MnRhSb6 (C2/m)

MnRhSb6 was built from MnCoSb6 (C2/m; itself made from FeSb3 by substitution) by replacing Co by Rh.

PBEsol: plane-wave DFT, gave the structure
PET-OMat-S: machine-learned potential, relaxed for itself
r2SCAN: meta-GGA DFT, at the PBEsol geometry

Computing times, on virtual CPUs of a shared Intel Xeon (Granite Rapids) server
Method | k-points | One run
PBEsol | 5×5×5 | 2 min on 12 CPUs
r2SCAN | 5×5×5 | 2.6 min on 8 CPUs
PET-OMat-S | n/a | under 1 s on 1 CPU
One run is the wall time to compute the 16-atom cell from scratch, at fixed geometry with those k-points, plus any analysis of its bands, orbitals and charges, which differs between methods.

The formation energy's elemental references include antiferromagnetic fcc Mn. Bulk MnRhSb6 was computed with parallel spins. At its relaxed geometry under PBEsol, one antiparallel start ends within 15 meV per magnetic atom, so the true order is left open.

The crystal is monoclinic (C2/m). Its primitive cell in extended XYZ format, in Å:
16
Lattice="6.5164 -4.6167 0.0047 6.5164 4.6167 0.0047 -6.5117 0 6.5216" pbc="T T T"
Mn 3.258 -2.308 0.002
Mn 3.258 2.308 0.002
Rh 0.002 2.308 3.263
Rh 0.002 -2.308 3.263
Sb -1.03 -1.497 5.521
Sb 3.287 0 5.36
Sb 4.302 -3.176 2.197
Sb 7.551 -1.497 1.01
Sb 1.203 0 3.217
Sb 5.319 0 3.314
Sb 2.219 -3.176 4.334
Sb 3.234 0 1.171
Sb 7.551 1.497 1.01
Sb 2.219 3.176 4.334
Sb -1.03 1.497 5.521
Sb 4.302 3.176 2.197

At 0 K, PET-OMat-S finds no imaginary vibration in a supercell of 64 atoms.

Property | Method and value
Formation energy (eV/atom) | PBEsol gives −0.187, PET-OMat-S gives −0.188
Spin moment per atom (μB) | PBEsol gives 0.25, r2SCAN gives 0.25
Volume per atom (Å³) | PBEsol gives 24.54, PET-OMat-S gives 25.79
Bulk modulus (GPa) | PET-OMat-S gives 60

It has no band gap in PBEsol.